Relaxed structures: Si5Ge3

Hydrostatic pressure was applied to Si5Ge3. The atoms and the lattice relaxed at each pressure.

Si5Ge3 (P-43m), relaxed in PBEsol (VASP):
{"group": "P-43m", "cell": {"a": 5.512}, "sites": [["Ge", "3d", 0, 0, 0.5], ["Si", "1b", 0.5, 0.5, 0.5], ["Si", "4e", 0.2525, 0.2525, 0.7475]]}

Si5Ge3 (P-43m), relaxed in PBE+D2 (Quantum ESPRESSO):
{"group": "P-43m", "cell": {"a": 5.485}, "sites": [["Ge", "3d", 0, 0, 0.5], ["Si", "1b", 0.5, 0.5, 0.5], ["Si", "4e", 0.2529, 0.2529, 0.7471]]}

Si5Ge3 (P-43m), relaxed in LDA (CP2K):
{"group": "P-43m", "cell": {"a": 5.458}, "sites": [["Ge", "3d", 0, 0, 0.5], ["Si", "1b", 0.5, 0.5, 0.5], ["Si", "4e", 0.2522, 0.2522, 0.7478]]}

Si5Ge3 (P-43m), at 0.5 GPa, relaxed in PBEsol (VASP):
{"group": "P-43m", "cell": {"a": 5.501}, "sites": [["Ge", "3d", 0, 0, 0.5], ["Si", "1b", 0.5, 0.5, 0.5], ["Si", "4e", 0.2525, 0.2525, 0.7475]]}

Si5Ge3 (P-43m), at 0.5 GPa, relaxed in PBE+D2 (Quantum ESPRESSO):
{"group": "P-43m", "cell": {"a": 5.475}, "sites": [["Ge", "3d", 0, 0, 0.5], ["Si", "1b", 0.5, 0.5, 0.5], ["Si", "4e", 0.2529, 0.2529, 0.7471]]}

Si5Ge3 (P-43m), at 0.5 GPa, relaxed in r2SCAN (our DFT code):
{"group": "P-43m", "cell": {"a": 5.509}, "sites": [["Ge", "3d", 0, 0, 0.5], ["Si", "1b", 0.5, 0.5, 0.5], ["Si", "4e", 0.2524, 0.2524, 0.7476]]}

Si5Ge3 (P-43m), at 1 GPa, relaxed in PBEsol (VASP):
{"group": "P-43m", "cell": {"a": 5.491}, "sites": [["Ge", "3d", 0, 0, 0.5], ["Si", "1b", 0.5, 0.5, 0.5], ["Si", "4e", 0.2525, 0.2525, 0.7475]]}

Si5Ge3 (P-43m), at 1 GPa, relaxed in PBE+D2 (Quantum ESPRESSO):
{"group": "P-43m", "cell": {"a": 5.466}, "sites": [["Ge", "3d", 0, 0, 0.5], ["Si", "1b", 0.5, 0.5, 0.5], ["Si", "4e", 0.2529, 0.2529, 0.7471]]}

Si5Ge3 (P-43m), at 1 GPa, relaxed in r2SCAN (our DFT code):
{"group": "P-43m", "cell": {"a": 5.499}, "sites": [["Ge", "3d", 0, 0, 0.5], ["Si", "1b", 0.5, 0.5, 0.5], ["Si", "4e", 0.2524, 0.2524, 0.7476]]}

Si5Ge3 (P-43m), at 1.5 GPa, relaxed in PBEsol (VASP):
{"group": "P-43m", "cell": {"a": 5.481}, "sites": [["Ge", "3d", 0, 0, 0.5], ["Si", "1b", 0.5, 0.5, 0.5], ["Si", "4e", 0.2525, 0.2525, 0.7475]]}

Si5Ge3 (P-43m), at 1.5 GPa, relaxed in PBE+D2 (Quantum ESPRESSO):
{"group": "P-43m", "cell": {"a": 5.455}, "sites": [["Ge", "3d", 0, 0, 0.5], ["Si", "1b", 0.5, 0.5, 0.5], ["Si", "4e", 0.2529, 0.2529, 0.7471]]}

Si5Ge3 (P-43m), at 1.5 GPa, relaxed in r2SCAN (our DFT code):
{"group": "P-43m", "cell": {"a": 5.489}, "sites": [["Ge", "3d", 0, 0, 0.5], ["Si", "1b", 0.5, 0.5, 0.5], ["Si", "4e", 0.2524, 0.2524, 0.7476]]}

Si5Ge3 (P-43m), at 2 GPa, relaxed in PBEsol (VASP):
{"group": "P-43m", "cell": {"a": 5.471}, "sites": [["Ge", "3d", 0, 0, 0.5], ["Si", "1b", 0.5, 0.5, 0.5], ["Si", "4e", 0.2525, 0.2525, 0.7475]]}

Si5Ge3 (P-43m), at 2 GPa, relaxed in PBE+D2 (Quantum ESPRESSO):
{"group": "P-43m", "cell": {"a": 5.447}, "sites": [["Ge", "3d", 0, 0, 0.5], ["Si", "1b", 0.5, 0.5, 0.5], ["Si", "4e", 0.2529, 0.2529, 0.7471]]}

Si5Ge3 (P-43m), at 2 GPa, relaxed in LDA (CP2K):
{"group": "P-43m", "cell": {"a": 5.419}, "sites": [["Ge", "3d", 0, 0, 0.5], ["Si", "1b", 0.5, 0.5, 0.5], ["Si", "4e", 0.2522, 0.2522, 0.7478]]}
